Relaxed structures: BaZrO3

One point defect at a time was put into BaZrO3: Ba vacancy; Zr vacancy. The perfect cell has 40 atoms. Its lattice was held, and the atoms relaxed.

A neutral Ba vacancy in BaZrO3 (Pm-3m), 40-atom cell, spin-polarized, relaxed in r2SCAN (VASP):
{"group": "Pm-3m", "cell": {"a": 8.413}, "sites": [["Ba", "1b", 0.5, 0.5, 0.5], ["Ba", "3c", 0, 0.5, 0.5], ["Ba", "3d", 0, 0, 0.5], ["O", "12i", 0, 0.2598, 0.2598], ["O", "12j", 0.2518, 0.2518, 0.5], ["Zr", "8g", 0.247, 0.247, 0.247]]}

A neutral Zr vacancy in BaZrO3 (Pm-3m), 40-atom cell, spin-polarized, relaxed in r2SCAN (VASP):
{"group": "Pm-3m", "cell": {"a": 8.413}, "sites": [["Ba", "8g", 0.2423, 0.2423, 0.2423], ["O", "6e", 0, 0, 0.262], ["O", "6f", 0.2496, 0.5, 0.5], ["O", "12h", 0, 0.2507, 0.5], ["Zr", "1b", 0.5, 0.5, 0.5], ["Zr", "3c", 0, 0.5, 0.5], ["Zr", "3d", 0, 0, 0.5]]}

A neutral Zr vacancy in BaZrO3 (Pm-3m), 40-atom cell, spin-polarized, relaxed in PBEsol (VASP):
{"group": "Pm-3m", "cell": {"a": 8.365}, "sites": [["Ba", "8g", 0.2403, 0.2403, 0.2403], ["O", "6e", 0, 0, 0.2603], ["O", "6f", 0.2495, 0.5, 0.5], ["O", "12h", 0, 0.2506, 0.5], ["Zr", "1b", 0.5, 0.5, 0.5], ["Zr", "3c", 0, 0.5, 0.5], ["Zr", "3d", 0, 0, 0.5]]}
